Orthorhombic Ca2CoO3F from first principles

The starting structure is that of Ba2InO3F (P4/nmm), with In replaced by Co, and Ba replaced by Ca.

Method
VASP relaxed the atoms and the lattice in PBE+U, with PBE PAW potentials (O, F, Ca_pv, Co), a 520 eV cutoff, Gaussian smearing of 0.05 eV, U = 3.32 eV on Co d and 5×5×2 k-points along the computed cell's own vectors. r2SCAN was run once at that geometry, with no U, from the same starting spins. The spins are collinear and spin–orbit coupling is left out, so no moment has an orbital part. An atom's moment is the part within a sphere round it, so the atoms' moments needn't add up to the cell's. In a test, such moments on V to Ni lay typically 0.2 to 0.4 μB from measured ordered moments. In a test, a search of spin orders like the one below ended with antiparallel spins for three in four known antiferromagnets, and with parallel ones for seven in eight ferromagnets.

Computing times, on virtual CPUs of a shared Intel Xeon server
Method | k-points | Work | Runs | Total CPU time
PBE+U (VASP) | 5×5×2 | 1 cell of 28 atoms, relaxed | 21 | 17 h
r2SCAN (VASP) | 5×5×2 | 1 cell of 28 atoms, fixed geometry | 1 | 3 h
A total includes any relaxation, mostly from another method's geometry, and further runs for band edges, spin states, other properties or references, whose cells and meshes can differ.

The PBE+U formation energy is against the pure elements, each relaxed by the same method but with no U on Co. It includes the fitted corrections of Wang et al. (2021) that the Materials Project uses: −0.687 eV for each O, −0.462 eV for each F and −1.638 eV for each Co. In a test on known compounds, such values lay typically 0.05 eV per atom from measured enthalpies, and over 0.18 in one case of ten. It doesn't show whether the crystal is stable against other compounds.

Results
Property | Method and value
Net spin moment of the 28-atom cell | PBE+U gives 0.00 μB, r2SCAN gives 0.00 μB
Formation energy | PBE+U gives −2.751 eV/atom
Volume | PBE+U gives 12.62 Å³ per atom

In PBE+U the state given has antiparallel spins that cancel, and a gap at the computed k-points. Its spins started with sizes of 4 μB on Co. The cell was doubled to hold this order. The crystal was first relaxed from a start with parallel spins, and two other patterns of signs were then tried at that geometry. The lower lay 79 meV per atom of Co below the first state, so it was relaxed in its turn and is the one given. The first had parallel spins, with a net moment of 8.01 μB for this cell. An order that wasn't tried may lie lower. The same was done from low starting moments on Co, which ended 24 meV per atom higher, with no moment on Co. The relaxation kept the symmetry of the atoms and their starting spins. Any distortions of under 0.02 Å were then averaged out. The crystal started in the space group P4/nmm and ended in Cmme. That change may belong to this one state at 0 K, and need not be seen in a sample.

Structure
The crystal is orthorhombic (Cmme). Its 28-atom cell in JSON:
{"lattice_angstrom": [[-3.802, -3.802, 0.0], [-3.7341, 3.7341, 0.0], [0.0, 0.0, -12.4451]], "species": ["O", "O", "O", "O", "O", "O", "O", "O", "O", "O", "O", "O", "F", "F", "F", "F", "Ca", "Ca", "Ca", "Ca", "Ca", "Ca", "Ca", "Ca", "Co", "Co", "Co", "Co"], "fractional": [[0.5, 0.0, 0.7422], [0.0, 0.0, 0.7422], [0.75, 0.75, 0.0779], [0.75, 0.25, 0.9221], [0.0, 0.0, 0.2578], [0.5, 0.0, 0.2578], [0.0, 0.5, 0.7422], [0.5, 0.5, 0.7422], [0.25, 0.25, 0.0779], [0.25, 0.75, 0.9221], [0.5, 0.5, 0.2578], [0.0, 0.5, 0.2578], [0.75, 0.25, 0.5599], [0.75, 0.75, 0.4401], [0.25, 0.75, 0.5599], [0.25, 0.25, 0.4401], [0.75, 0.25, 0.1022], [0.75, 0.75, 0.8978], [0.75, 0.25, 0.3761], [0.75, 0.75, 0.6239], [0.25, 0.75, 0.1022], [0.25, 0.25, 0.8978], [0.25, 0.75, 0.3761], [0.25, 0.25, 0.6239], [0.75, 0.75, 0.2329], [0.75, 0.25, 0.7671], [0.25, 0.25, 0.2329], [0.25, 0.75, 0.7671]]}

Spin moments in μB, in the same order of atoms:
PBE+U: 0.00 0.00 0.16 0.16 0.00 0.00 0.00 0.00 −0.16 −0.16 0.00 0.00 0.01 0.01 −0.01 −0.01 0.02 0.02 0.00 0.00 −0.02 −0.02 0.00 0.00 2.92 2.92 −2.92 −2.92
r2SCAN: 0.00 0.00 0.20 0.20 0.00 0.00 0.00 0.00 −0.20 −0.20 0.00 0.00 0.01 0.01 −0.01 −0.01 0.02 0.02 0.00 0.00 −0.02 −0.02 0.00 0.00 2.61 2.61 −2.61 −2.61